Relaxed structures: Y3BiO6

In Y3BiO6, every Bi atom was replaced by As or Sb. Each began in the structure of Y3BiO6, and the atoms and the lattice relaxed within its symmetry.

Y3BiO6 (R-3), relaxed in PBEsol (VASP):
{"group": "R-3", "cell": {"a": 9.631, "c": 11.426}, "sites": [["Bi", "3a", 0, 0, 0], ["Bi", "3b", 0, 0, 0.5], ["O", "18f", 0.0231, 0.2263, 0.4018], ["O", "18f", 0.0282, 0.1895, 0.8615], ["Y", "18f", 0.0385, 0.2646, 0.2103]]}

Y3BiO6 (R-3), relaxed in vdW-DF2 (VASP):
{"group": "R-3", "cell": {"a": 9.901, "c": 11.709}, "sites": [["Bi", "3a", 0, 0, 0], ["Bi", "3b", 0, 0, 0.5], ["O", "18f", 0.0224, 0.2257, 0.4009], ["O", "18f", 0.0278, 0.1894, 0.8615], ["Y", "18f", 0.0379, 0.2639, 0.2103]]}

Y3AsO6 (R-3), unstable to distortion according to a learned potential, relaxed in PBEsol (VASP):
{"group": "R-3", "cell": {"a": 9.443, "c": 10.956}, "sites": [["As", "3a", 0, 0, 0], ["As", "3b", 0, 0, 0.5], ["O", "18f", 0.0263, 0.2132, 0.4034], ["O", "18f", 0.0282, 0.187, 0.8758], ["Y", "18f", 0.0419, 0.2665, 0.2053]]}

Y3AsO6 (R-3), unstable to distortion according to a learned potential, relaxed in vdW-DF2 (VASP):
{"group": "R-3", "cell": {"a": 9.707, "c": 11.267}, "sites": [["As", "3a", 0, 0, 0], ["As", "3b", 0, 0, 0.5], ["O", "18f", 0.0256, 0.2144, 0.4025], ["O", "18f", 0.028, 0.1872, 0.8745], ["Y", "18f", 0.0415, 0.2657, 0.2056]]}

Y3SbO6 (R-3), unstable to distortion according to a learned potential, relaxed in PBEsol (VASP):
{"group": "R-3", "cell": {"a": 9.576, "c": 11.284}, "sites": [["O", "18f", 0.0243, 0.2223, 0.403], ["O", "18f", 0.028, 0.1881, 0.8656], ["Sb", "3a", 0, 0, 0], ["Sb", "3b", 0, 0, 0.5], ["Y", "18f", 0.0394, 0.2653, 0.2091]]}

Y3SbO6 (R-3), unstable to distortion according to a learned potential, relaxed in vdW-DF2 (VASP):
{"group": "R-3", "cell": {"a": 9.841, "c": 11.577}, "sites": [["O", "18f", 0.0236, 0.2223, 0.402], ["O", "18f", 0.0277, 0.1882, 0.8652], ["Sb", "3a", 0, 0, 0], ["Sb", "3b", 0, 0, 0.5], ["Y", "18f", 0.0389, 0.2646, 0.2092]]}
